Relaxed structures: RuRhCo2Al4

In RuRhCo2Al4, every Rh atom was replaced by Cu or Ag. Each began in the structure of RuRhCo2Al4, and the atoms and the lattice relaxed within its symmetry.

RuRhCo2Al4 (I4/mmm), relaxed in BEEF-vdW (VASP):
{"group": "I4/mmm", "cell": {"a": 4.164, "c": 11.691}, "sites": [["Al", "8g", 0, 0.5, 0.1293], ["Co", "4e", 0, 0, 0.25], ["Rh", "2a", 0, 0, 0], ["Ru", "2b", 0, 0, 0.5]]}

RuRhCo2Al4 (I4/mmm), relaxed in HSE12s (our DFT code):
{"group": "I4/mmm", "cell": {"a": 4.093, "c": 11.492}, "sites": [["Al", "8g", 0, 0.5, 0.1282], ["Co", "4e", 0, 0, 0.2497], ["Rh", "2a", 0, 0, 0], ["Ru", "2b", 0, 0, 0.5]]}

RuRhCo2Al4 (I4/mmm), relaxed in BLYP (SIESTA):
{"group": "I4/mmm", "cell": {"a": 4.219, "c": 11.848}, "sites": [["Al", "8g", 0, 0.5, 0.1293], ["Co", "4e", 0, 0, 0.2501], ["Rh", "2a", 0, 0, 0], ["Ru", "2b", 0, 0, 0.5]]}

RuCuCo2Al4 (I4/mmm), relaxed in HSE06 (our DFT code):
{"group": "I4/mmm", "cell": {"a": 3.941, "c": 12.485}, "sites": [["Al", "8g", 0, 0.5, 0.1347], ["Co", "4e", 0, 0, 0.2564], ["Cu", "2a", 0, 0, 0], ["Ru", "2b", 0, 0, 0.5]]}

RuCuCo2Al4 (I4/mmm), relaxed in BLYP (SIESTA):
{"group": "I4/mmm", "cell": {"a": 4.019, "c": 12.995}, "sites": [["Al", "8g", 0, 0.5, 0.1346], ["Co", "4e", 0, 0, 0.2561], ["Cu", "2a", 0, 0, 0], ["Ru", "2b", 0, 0, 0.5]]}

RuAgCo2Al4 (I4/mmm), relaxed in PBEsol (our DFT code):
{"group": "I4/mmm", "cell": {"a": 3.998, "c": 12.778}, "sites": [["Ag", "2a", 0, 0, 0], ["Al", "8g", 0, 0.5, 0.1375], ["Co", "4e", 0, 0, 0.2565], ["Ru", "2b", 0, 0, 0.5]]}

RuAgCo2Al4 (I4/mmm), relaxed in BEEF-vdW (VASP):
{"group": "I4/mmm", "cell": {"a": 4.049, "c": 12.952}, "sites": [["Ag", "2a", 0, 0, 0], ["Al", "8g", 0, 0.5, 0.138], ["Co", "4e", 0, 0, 0.2565], ["Ru", "2b", 0, 0, 0.5]]}

RuAgCo2Al4 (I4/mmm), relaxed in HSE06 (our DFT code):
{"group": "I4/mmm", "cell": {"a": 3.995, "c": 12.775}, "sites": [["Ag", "2a", 0, 0, 0], ["Al", "8g", 0, 0.5, 0.1384], ["Co", "4e", 0, 0, 0.2573], ["Ru", "2b", 0, 0, 0.5]]}

RuAgCo2Al4 (I4/mmm), relaxed in HSE12s (our DFT code):
{"group": "I4/mmm", "cell": {"a": 3.995, "c": 12.68}, "sites": [["Ag", "2a", 0, 0, 0], ["Al", "8g", 0, 0.5, 0.1389], ["Co", "4e", 0, 0, 0.2571], ["Ru", "2b", 0, 0, 0.5]]}

RuAgCo2Al4 (I4/mmm), relaxed in BLYP (SIESTA):
{"group": "I4/mmm", "cell": {"a": 4.094, "c": 13.254}, "sites": [["Ag", "2a", 0, 0, 0], ["Al", "8g", 0, 0.5, 0.1387], ["Co", "4e", 0, 0, 0.2575], ["Ru", "2b", 0, 0, 0.5]]}
